Relaxed structures: Pt4Cu3Sn

In Pt4Cu3Sn, every Cu atom was replaced by Ag or Au. Each began in the structure of Pt4Cu3Sn, and the atoms and the lattice relaxed within its symmetry.

Pt4Cu3Sn (I4/mmm), relaxed in PBEsol (our DFT code):
{"group": "I4/mmm", "cell": {"a": 4.003, "c": 14.177}, "sites": [["Cu", "2a", 0, 0, 0], ["Cu", "4e", 0, 0, 0.249], ["Pt", "8g", 0, 0.5, 0.1308], ["Sn", "2b", 0, 0, 0.5]]}

Pt4Cu3Sn (I4/mmm), relaxed in SG4 (VASP):
{"group": "I4/mmm", "cell": {"a": 3.998, "c": 14.192}, "sites": [["Cu", "2a", 0, 0, 0], ["Cu", "4e", 0, 0, 0.249], ["Pt", "8g", 0, 0.5, 0.1307], ["Sn", "2b", 0, 0, 0.5]]}

Pt4Cu3Sn (I4/mmm), relaxed in r2SCAN+rVV10 (our DFT code):
{"group": "I4/mmm", "cell": {"a": 4.014, "c": 14.137}, "sites": [["Cu", "2a", 0, 0, 0], ["Cu", "4e", 0, 0, 0.2489], ["Pt", "8g", 0, 0.5, 0.1306], ["Sn", "2b", 0, 0, 0.5]]}

Pt4Cu3Sn (I4/mmm), relaxed in HSE06 (our DFT code):
{"group": "I4/mmm", "cell": {"a": 4.051, "c": 14.11}, "sites": [["Cu", "2a", 0, 0, 0], ["Cu", "4e", 0, 0, 0.2488], ["Pt", "8g", 0, 0.5, 0.1292], ["Sn", "2b", 0, 0, 0.5]]}

Pt4Ag3Sn (I4/mmm), relaxed in PBEsol (our DFT code):
{"group": "I4/mmm", "cell": {"a": 4.101, "c": 15.292}, "sites": [["Ag", "2a", 0, 0, 0], ["Ag", "4e", 0, 0, 0.2493], ["Pt", "8g", 0, 0.5, 0.1231], ["Sn", "2b", 0, 0, 0.5]]}

Pt4Ag3Sn (I4/mmm), relaxed in SG4 (VASP):
{"group": "I4/mmm", "cell": {"a": 4.092, "c": 15.305}, "sites": [["Ag", "2a", 0, 0, 0], ["Ag", "4e", 0, 0, 0.2494], ["Pt", "8g", 0, 0.5, 0.1232], ["Sn", "2b", 0, 0, 0.5]]}

Pt4Ag3Sn (I4/mmm), relaxed in r2SCAN+rVV10 (our DFT code):
{"group": "I4/mmm", "cell": {"a": 4.116, "c": 15.313}, "sites": [["Ag", "2a", 0, 0, 0], ["Ag", "4e", 0, 0, 0.2493], ["Pt", "8g", 0, 0.5, 0.1225], ["Sn", "2b", 0, 0, 0.5]]}

Pt4Ag3Sn (I4/mmm), relaxed in HSE06 (our DFT code):
{"group": "I4/mmm", "cell": {"a": 4.162, "c": 15.211}, "sites": [["Ag", "2a", 0, 0, 0], ["Ag", "4e", 0, 0, 0.2493], ["Pt", "8g", 0, 0.5, 0.1213], ["Sn", "2b", 0, 0, 0.5]]}

Pt4Au3Sn (I4/mmm), relaxed in PBEsol (our DFT code):
{"group": "I4/mmm", "cell": {"a": 4.167, "c": 15.023}, "sites": [["Au", "2a", 0, 0, 0], ["Au", "4e", 0, 0, 0.249], ["Pt", "8g", 0, 0.5, 0.1235], ["Sn", "2b", 0, 0, 0.5]]}

Pt4Au3Sn (I4/mmm), relaxed in SG4 (VASP):
{"group": "I4/mmm", "cell": {"a": 4.155, "c": 15.042}, "sites": [["Au", "2a", 0, 0, 0], ["Au", "4e", 0, 0, 0.249], ["Pt", "8g", 0, 0.5, 0.1236], ["Sn", "2b", 0, 0, 0.5]]}

Pt4Au3Sn (I4/mmm), relaxed in r2SCAN+rVV10 (our DFT code):
{"group": "I4/mmm", "cell": {"a": 4.182, "c": 15.014}, "sites": [["Au", "2a", 0, 0, 0], ["Au", "4e", 0, 0, 0.2487], ["Pt", "8g", 0, 0.5, 0.123], ["Sn", "2b", 0, 0, 0.5]]}

Pt4Au3Sn (I4/mmm), relaxed in HSE06 (our DFT code):
{"group": "I4/mmm", "cell": {"a": 4.216, "c": 14.911}, "sites": [["Au", "2a", 0, 0, 0], ["Au", "4e", 0, 0, 0.2486], ["Pt", "8g", 0, 0.5, 0.1223], ["Sn", "2b", 0, 0, 0.5]]}

Pt4Au3Sn (I4/mmm), held on the lattice of Pt4Cu3Sn, relaxed in r2SCAN (our DFT code):
{"group": "I4/mmm", "cell": {"a": 4.03, "c": 14.198}, "sites": [["Au", "2a", 0, 0, 0], ["Au", "4e", 0, 0, 0.2493], ["Pt", "8g", 0, 0.5, 0.1235], ["Sn", "2b", 0, 0, 0.5]]}

Pt4Au3Sn (I4/mmm), held on the lattice of Pt4Cu3Sn, relaxed in PBEsol (our DFT code):
{"group": "I4/mmm", "cell": {"a": 4.003, "c": 14.177}, "sites": [["Au", "2a", 0, 0, 0], ["Au", "4e", 0, 0, 0.2495], ["Pt", "8g", 0, 0.5, 0.1239], ["Sn", "2b", 0, 0, 0.5]]}

Pt4Au3Sn (I4/mmm), held on the lattice of Pt4Cu3Sn, relaxed in SG4 (VASP):
{"group": "I4/mmm", "cell": {"a": 3.998, "c": 14.193}, "sites": [["Au", "2a", 0, 0, 0], ["Au", "4e", 0, 0, 0.2495], ["Pt", "8g", 0, 0.5, 0.124], ["Sn", "2b", 0, 0, 0.5]]}

Pt4Au3Sn (I4/mmm), held on the lattice of Pt4Cu3Sn, relaxed in r2SCAN+rVV10 (our DFT code):
{"group": "I4/mmm", "cell": {"a": 4.014, "c": 14.138}, "sites": [["Au", "2a", 0, 0, 0], ["Au", "4e", 0, 0, 0.2493], ["Pt", "8g", 0, 0.5, 0.1236], ["Sn", "2b", 0, 0, 0.5]]}

Pt4Au3Sn (I4/mmm), held on the lattice of Pt4Cu3Sn, relaxed in HSE06 (our DFT code):
{"group": "I4/mmm", "cell": {"a": 4.051, "c": 14.111}, "sites": [["Au", "2a", 0, 0, 0], ["Au", "4e", 0, 0, 0.2493], ["Pt", "8g", 0, 0.5, 0.1233], ["Sn", "2b", 0, 0, 0.5]]}
